Relaxed structures: Ga4N2PAs

One point defect at a time was put into Ga4N2PAs: Ga-on-P antisite; Ga vacancy (next to 3 N). The perfect cell has 32 atoms. Its lattice was held, and the atoms relaxed.

Ga4N2PAs (P3m1), relaxed in PBE (VASP):
{"group": "P3m1", "cell": {"a": 3.597, "c": 11.918}, "sites": [["As", "1c", "2/3", "1/3", 0.5828], ["Ga", "1b", "1/3", "2/3", 0.0013], ["Ga", "1b", "1/3", "2/3", 0.4887], ["Ga", "1c", "2/3", "1/3", 0.2118], ["Ga", "1c", "2/3", "1/3", 0.7934], ["N", "1b", "1/3", "2/3", 0.8358], ["N", "1c", "2/3", "1/3", 0.0458], ["P", "1b", "1/3", "2/3", 0.2925]]}

A neutral Ga-on-P antisite in Ga4N2PAs (P3m1), 32-atom cell, relaxed in PBE (VASP):
{"group": "P3m1", "cell": {"a": 7.194, "c": 11.918}, "sites": [["As", "1c", "2/3", "1/3", 0.4204], ["As", "3d", 0.1698, 0.3395, 0.4119], ["Ga", "1a", 0, 0, 0.0006], ["Ga", "1a", 0, 0, 0.4951], ["Ga", "1a", 0, 0, 0.6901], ["Ga", "1c", "2/3", "1/3", 0.2098], ["Ga", "1c", "2/3", "1/3", 0.7862], ["Ga", "3d", 0.0027, 0.5014, 0.5107], ["Ga", "3d", 0.1652, 0.3303, 0.796], ["Ga", "3d", 0.1675, 0.335, 0.2052], ["Ga", "3d", 0.5014, 0.0029, 0.0008], ["N", "1a", 0, 0, 0.1652], ["N", "1c", "2/3", "1/3", 0.9524], ["N", "3d", 0.1682, 0.3364, 0.9601], ["N", "3d", 0.5018, 0.0037, 0.1646], ["P", "3d", 0.0038, 0.5019, 0.708]]}

A neutral Ga vacancy (next to 3 N) in Ga4N2PAs (P3m1), 32-atom cell, relaxed in PBE (VASP):
{"group": "P3m1", "cell": {"a": 7.194, "c": 11.918}, "sites": [["As", "1b", "1/3", "2/3", 0.3816], ["As", "3d", 0.3263, 0.1632, 0.4169], ["Ga", "1b", "1/3", "2/3", 0.7954], ["Ga", "1c", "2/3", "1/3", 0.0013], ["Ga", "1c", "2/3", "1/3", 0.5113], ["Ga", "3d", 0.1684, 0.3369, 0.0072], ["Ga", "3d", 0.1802, 0.3604, 0.5126], ["Ga", "3d", 0.3199, 0.16, 0.2018], ["Ga", "3d", 0.3349, 0.1674, 0.7907], ["N", "1b", "1/3", "2/3", 0.9585], ["N", "1c", "2/3", "1/3", 0.1659], ["N", "3d", 0.1474, 0.2948, 0.1644], ["N", "3d", 0.3385, 0.1693, 0.9534], ["P", "1c", "2/3", "1/3", 0.7053], ["P", "3d", 0.168, 0.3359, 0.7081]]}
